Relaxed structures: In6P5Sb

One point defect at a time was put into In6P5Sb: In vacancy (site 2 of 6); P-on-In antisite (site 5 of 6); In vacancy (site 6 of 6). The perfect cell has 36 atoms. Its lattice was held, and the atoms relaxed.

In6P5Sb (P1), relaxed in PBEsol:
36
Lattice="-1.9466 -4.2304 8.2527 -9.2068 -6.3456 0.0093 9.2068 -6.3456 -0.0093" pbc="T T T"
P 1.553 -10.576 0.313
P 1.553 -6.346 0.313
P 1.553 -2.116 0.313
In -3.638 -10.576 1.34
In 5.568 -8.46 1.331
In -3.638 -6.345 1.34
Sb -1.93 -8.46 1.713
Sb 7.276 -6.345 1.704
Sb -1.93 -4.23 1.713
In 2.361 -10.576 2.77
In -6.846 -8.461 2.78
In 2.361 -6.346 2.77
P -5.432 -10.576 3.149
P 3.775 -8.461 3.14
P -5.432 -6.345 3.149
In -0.925 -12.692 4.276
In -0.925 -8.461 4.276
In -0.925 -4.231 4.276
P 0.486 -10.576 4.52
P -8.721 -8.461 4.529
P 0.486 -6.346 4.52
In -4.339 -10.576 5.503
In 4.868 -8.461 5.493
In -4.339 -6.345 5.503
P -2.913 -12.691 5.853
P -2.913 -8.461 5.853
P -2.913 -4.23 5.853
In 1.505 -10.576 6.847
In 1.505 -6.346 6.847
In -7.702 -8.461 6.856
P 2.898 -12.691 7.15
P -6.308 -10.576 7.159
P 2.898 -8.461 7.15
In -1.793 -12.692 8.146
In -1.793 -8.461 8.146
In -10.999 -10.577 8.156

A neutral In vacancy (site 2 of 6) in In6P5Sb (P1), 36-atom cell, relaxed in PBEsol:
35
Lattice="-1.9466 -4.2304 8.2527 -9.2068 -6.3456 0.0093 9.2068 -6.3456 -0.0093" pbc="T T T"
P 1.512 -10.562 0.347
P 1.58 -6.345 0.325
P 1.518 -2.143 0.353
In -3.641 -10.427 1.341
In 5.52 -8.608 1.302
Sb -2.205 -4.858 1.594
Sb -2.136 -7.879 1.681
Sb 7.242 -6.366 1.702
In 2.443 -10.694 2.781
In -6.774 -8.346 2.802
In 2.425 -6.332 2.766
P -5.184 -6.348 2.998
P -5.411 -10.521 3.165
P 3.784 -8.504 3.159
In -0.971 -4.285 4.128
In -0.917 -8.386 4.214
In -0.911 -12.701 4.301
P 0.484 -10.552 4.473
P -8.74 -8.511 4.491
P 0.554 -6.305 4.546
In -4.371 -6.363 5.424
In 4.917 -8.46 5.501
In -4.379 -10.547 5.553
P -2.897 -4.257 5.83
P -2.905 -12.666 5.882
P -2.885 -8.449 5.855
In 1.508 -10.559 6.838
In -7.702 -8.574 6.873
In 1.558 -6.237 6.93
P 2.865 -12.739 7.11
P 2.911 -8.419 7.141
P -6.155 -10.55 7.412
In -10.995 -10.586 8.147
In -1.853 -12.653 8.231
In -1.862 -8.509 8.211

A neutral P-on-In antisite (site 5 of 6) in In6P5Sb (P1), 36-atom cell, relaxed in PBEsol:
36
Lattice="-1.9466 -4.2304 8.2527 -9.2068 -6.3456 0.0093 9.2068 -6.3456 -0.0093" pbc="T T T"
P 1.596 -10.529 0.265
P 1.625 -6.38 0.289
P 1.544 -2.13 0.3
In 5.662 -8.465 1.292
In -3.634 -10.562 1.352
In -3.717 -6.354 1.394
Sb -1.946 -8.435 1.727
Sb 7.302 -6.312 1.707
Sb -1.929 -4.288 1.727
In 2.331 -10.555 2.744
In -6.89 -8.46 2.773
In 2.384 -6.361 2.768
P 3.816 -8.473 3.094
P -5.446 -10.563 3.15
P -5.521 -6.337 3.193
In -0.933 -12.684 4.293
In -0.995 -8.427 4.318
In -0.99 -4.276 4.319
P 0.454 -10.547 4.517
P -8.77 -8.485 4.533
P 0.486 -6.354 4.516
In -4.359 -10.549 5.512
In 4.868 -8.488 5.477
P -4.321 -6.35 5.513
P -2.934 -12.684 5.85
P -3 -8.363 5.926
P -3.002 -4.344 5.919
In 1.58 -10.584 6.793
In -7.638 -8.446 6.804
In 1.5 -6.349 6.842
P 3.1 -12.69 7.026
P -6.311 -10.583 7.181
P 2.916 -8.45 7.151
In -1.803 -12.676 8.142
In -10.961 -10.554 8.169
In -1.767 -8.502 8.169

A neutral In vacancy (site 6 of 6) in In6P5Sb (P1), 36-atom cell, relaxed in PBEsol:
35
Lattice="-1.9466 -4.2304 8.2527 -9.2068 -6.3456 0.0093 9.2068 -6.3456 -0.0093" pbc="T T T"
P 1.759 -6.347 0.176
P 1.562 -10.573 0.342
P 1.552 -2.117 0.304
In -3.78 -10.624 1.174
In 5.431 -8.407 1.189
In -3.645 -6.368 1.345
Sb -1.893 -8.544 1.719
Sb -1.919 -4.181 1.665
Sb 7.291 -6.325 1.767
In 2.302 -6.349 2.687
In 2.317 -10.563 2.84
In -6.84 -8.466 2.776
P -5.427 -10.593 3.136
P 3.779 -8.444 3.134
P -5.423 -6.341 3.163
In -0.843 -8.556 4.339
In -0.959 -4.207 4.283
In -0.822 -12.604 4.376
P 0.455 -6.339 4.497
P -8.714 -8.458 4.552
P 0.663 -10.567 4.815
In -4.302 -10.583 5.495
In 4.794 -8.446 5.544
In -4.409 -6.349 5.571
P -2.896 -12.704 5.877
P -2.902 -8.453 5.86
P -2.95 -4.223 5.867
In 1.537 -6.404 6.835
In -7.647 -8.41 6.897
P 2.692 -8.665 7.026
P 2.705 -12.482 7.054
P -6.293 -10.591 7.157
In -1.694 -8.542 8.128
In -1.693 -12.618 8.152
In -10.997 -10.567 8.158
